Relaxed structures: In2O3

Films of In2O3 with (001) faces were cut to different thicknesses. Each has the bulk's composition, and bare surfaces. The in-plane lattice was held at the bulk's, and all atoms relaxed.

The (001) surface of In2O3 (C2/m), 6.6 Å film, relaxed in r2SCAN (VASP):
10
Lattice="3.3126 0 0 -1.6563 6.0682 0 0 0 17.6776" pbc="T T F"
O 1.656 0.593 6.634
O 1.656 3.461 6.61
In 0 1.855 6.92
In 0 4.746 7.545
O 1.656 5.267 8.823
O 0 2.737 8.855
In 1.656 3.258 10.132
In 0 0.081 10.758
O 1.656 1.342 11.043
O 0 4.543 11.068

The (001) surface of In2O3 (C2/m), 13.2 Å film, relaxed in r2SCAN (VASP):
20
Lattice="3.3126 0 0 -1.6563 6.0682 0 0 0 24.2651" pbc="T T F"
O 1.656 3.378 6.596
O 1.656 0.487 6.694
In 0 1.785 6.873
In 0 4.653 7.62
O 0 2.654 8.791
O 1.656 5.066 8.968
In 1.656 3.045 10.08
O 1.656 1.138 10.876
In 1.656 5.971 10.918
O 0 4.184 11.191
O 1.656 5.756 13.074
In 0 3.968 13.347
O 1.656 2.734 13.389
In 1.656 0.826 14.185
O 0 4.874 15.297
O 0 1.217 15.474
In 1.656 5.287 16.645
In 0 2.087 17.392
O 1.656 3.384 17.571
O 1.656 0.493 17.669

The (001) surface of In2O3 (C2/m), 19.8 Å film, relaxed in r2SCAN (VASP):
30
Lattice="3.3126 0 0 -1.6563 6.0682 0 0 0 30.8525" pbc="T T F"
O 1.656 3.373 6.577
O 1.656 0.479 6.681
In 0 1.782 6.844
In 0 4.649 7.617
O 0 2.641 8.765
O 1.656 5.043 8.975
In 1.656 3.013 10.051
O 1.656 1.107 10.85
In 1.656 5.944 10.937
O 0 4.126 11.189
O 1.656 5.708 13.081
In 0 3.879 13.32
O 1.656 2.635 13.445
In 1.656 0.739 14.258
O 0 4.775 15.242
O 0 1.032 15.61
In 1.656 5.068 16.594
O 1.656 3.172 17.408
In 0 1.928 17.532
O 1.656 0.1 17.771
O 0 1.681 19.663
In 0 5.931 19.915
O 1.656 4.7 20.002
In 1.656 2.794 20.802
O 1.656 0.764 21.877
O 0 3.166 22.088
In 0 1.158 23.235
In 0 4.025 24.008
O 1.656 5.328 24.172
O 1.656 2.434 24.275
